Y2GeS (R-3m)

This crystal was derived from Sc2GeS (R-3m) by replacing Sc by Y.

We optimised the atoms and lattice with plane-wave r2SCAN, keeping the symmetry. For comparison we relaxed it with the hybrid HSE06, PBEsol and the machine-learned potential PET-OMat-S.

Computing times, on virtual CPUs of a shared AMD EPYC server
Method | k-points | One run
r2SCAN | 12×12×12 | 56 s on 1 CPU
PBEsol | 12×12×12 | 40 s on 1 CPU
r2SCAN+SOC | 12×12×12 | 86 s on 2 CPUs
HSE06 | 10×10×10 | 59 s on 8 CPUs
PET-OMat-S | n/a | under 1 s on 1 CPU
One run is the wall time to compute the 4-atom cell from scratch, at fixed geometry with those k-points, plus any analysis of its bands, orbitals and charges, which differs between methods.

The formation energy's elemental references include the S8 molecule. The Fermi velocity is from interpolated bands, which at times puts it 10 to 20% too low. HSE06 tends to make a metal's bands too wide and its moments too large, so a GGA is often nearer to measurement. The density of states is a broadened average over interpolated bands, and can be 20% or more from the value at the Fermi level itself.

Property | r2SCAN | HSE06 | PBEsol | PET-OMat-S
Formation energy (eV/atom) | −1.722 | −1.657 | −1.557 | −1.491
Volume per atom (Å³) | 23.63 | 23.53 | 22.52 | 23.53
Bulk modulus (GPa) | n/a | 72 | 79 | 70
Density of states at E_F (states/eV per atom) | 0.20 | 0.16 | 0.30 | n/a
Shear modulus (GPa) | n/a | 47 | 43 | 38
Debye temperature from elasticity (K) | n/a | 353 | 337 | 321
Highest phonon at Γ (cm⁻¹) | 244 | 241 | 256 | 234
Mean Fermi velocity (10⁵ m/s) | 5.0 | 5.7 | 4.4 | n/a

It has no band gap in r2SCAN, and the states at the Fermi level are mainly Y d and Ge p. It has none in HSE06 either.

At 0 K, r2SCAN finds no imaginary vibration at the zone centre.

data_Y2GeS
_symmetry_space_group_name_H-M 'R-3m'
_symmetry_Int_Tables_number 166
_cell_length_a 4.056
_cell_length_b 4.056
_cell_length_c 19.906
_cell_angle_alpha 90
_cell_angle_beta 90
_cell_angle_gamma 120
loop_
_atom_site_label
_atom_site_fract_x
_atom_site_fract_y
_atom_site_fract_z
S1 0 0 0.5
Y1 0 0 0.2513
Ge1 0 0 0